Relaxed structures: BaCoO3

In BaCoO3, a fraction x of the Co atoms was replaced by Mn. Every composition used one cell of 10 atoms with 2 of these sites, and the atoms and the lattice relaxed.

Ba2MnCoO6 (P-3m1), spin-polarized, relaxed in PBEsol (VASP) (doubtful):
{"group": "P-3m1", "cell": {"a": 5.619, "c": 4.691}, "sites": [["Ba", "2d", "1/3", "2/3", 0.2605], ["Co", "1b", 0, 0, 0.5], ["Mn", "1a", 0, 0, 0], ["O", "6i", 0.1505, 0.301, 0.7501]]}

BaMnO3 (P63/mmc), spin-polarized, unstable to distortion according to a learned potential, relaxed in r2SCAN (VASP):
{"group": "P6_3/mmc", "cell": {"a": 5.702, "c": 4.877}, "sites": [["Ba", "2c", "1/3", "2/3", 0.25], ["Mn", "2a", 0, 0, 0], ["O", "6h", 0.1482, 0.2963, 0.75]]}
